Computed properties of In5AlAs5P (Pmm2)

This crystal was derived from In5AlP6 (Pmm2; itself made from InP by substitution) by replacing 83.3% of the P by As in an ordered pattern.

r2SCAN: meta-GGA DFT (VASP), gave the structure
PBEsol: plane-wave DFT (VASP), relaxed for itself
WC: plane-wave DFT with the Wu-Cohen GGA (GPAW), at the r2SCAN geometry

Computing times, on virtual CPUs of a shared Intel Xeon server
Method | k-points | One run
r2SCAN (VASP) | 6×2×4 | not given
r2SCAN (GPAW) | 6×2×4 | 3.7 min on 8 CPUs
PBEsol (VASP) | 6×2×4 | not given
WC (GPAW) | 6×2×4 | 4.1 min on 2 CPUs
One run is the wall time to compute the 12-atom cell from scratch, at fixed geometry with those k-points, plus any analysis of its bands, orbitals and charges, which differs between methods.

The formation energy's elemental references include orthorhombic P.

The crystal is orthorhombic (Pmm2). Its primitive cell in POSCAR format:
In5AlAs5P
1.0
4.2347 0 0
0 12.772 0
0 0 5.9814
Al P As In
1 1 5 5
Direct
0.5 0.5 0.4914
0 0.5 0.2818
0.5 0.6533 0.7411
0 0.8283 0.2435
0.5 0 0.7441
0 0.1717 0.2435
0.5 0.3467 0.7411
0 0 0.001
0.5 0.1724 0.502
0 0.3453 0.0044
0 0.6547 0.0044
0.5 0.8276 0.502

Band gap (eV): r2SCAN gives 0.47, PBEsol gives 0.00, WC gives 0.00
Formation energy (eV/atom): r2SCAN gives −0.422, PBEsol gives −0.230
Volume per atom (Å³): r2SCAN gives 26.96, PBEsol gives 26.78
Bulk modulus (GPa): PBEsol gives 59

In r2SCAN the gap is nearly direct; the valence edge is mainly As p; the conduction edge is mainly In s and As s.

At 0 K, PBEsol finds no imaginary vibration at the zone centre. Its r2SCAN energy of mixing from In5AlP6 and In5AlAs6 in the Pmm2 structure is +3 meV/atom.